Relaxed structures: MgLu2B6

The Mg and Lu atoms of MgLu2B6 were arranged in different patterns on the sites that they share. All patterns used one cell of 18 atoms with 6 of these sites, and the atoms and the lattice relaxed.

MgLu2B6 (P6/mmm), P6/mmm order with 67% unlike pairs, relaxed in r2SCAN:
{"group": "P6/mmm", "cell": {"a": 5.513, "c": 3.645}, "sites": [["B", "6k", 0, 0.3333, 0.5], ["Lu", "2c", "1/3", "2/3", 0], ["Mg", "1a", 0, 0, 0]]}

MgLu2B6 (P6/mmm), P6/mmm order with 67% unlike pairs, relaxed in PBEsol:
{"group": "P6/mmm", "cell": {"a": 5.481, "c": 3.618}, "sites": [["B", "6k", 0, 0.3339, 0.5], ["Lu", "2c", "1/3", "2/3", 0], ["Mg", "1a", 0, 0, 0]]}

MgLu2B6 (P63/mmc), relaxed in PBEsol:
{"group": "P6_3/mmc", "cell": {"a": 5.474, "c": 7.271}, "sites": [["B", "12i", 0, 0.3339, 0], ["Lu", "2b", 0, 0, 0.25], ["Lu", "2c", "1/3", "2/3", 0.25], ["Mg", "2d", "1/3", "2/3", 0.75]]}

MgLu2B6 (P6/mmm), P6/mmm order with 33% unlike pairs, relaxed in r2SCAN:
{"group": "P6/mmm", "cell": {"a": 5.518, "c": 7.279}, "sites": [["B", "12n", 0, 0.3328, 0.2488], ["Lu", "1a", 0, 0, 0], ["Lu", "1b", 0, 0, 0.5], ["Lu", "2d", "1/3", "2/3", 0.5], ["Mg", "2c", "1/3", "2/3", 0]]}

MgLu2B6 (P6/mmm), P6/mmm order with 33% unlike pairs, relaxed in PBEsol:
{"group": "P6/mmm", "cell": {"a": 5.489, "c": 7.219}, "sites": [["B", "12n", 0, 0.3323, 0.2497], ["Lu", "1a", 0, 0, 0], ["Lu", "1b", 0, 0, 0.5], ["Lu", "2d", "1/3", "2/3", 0.5], ["Mg", "2c", "1/3", "2/3", 0]]}
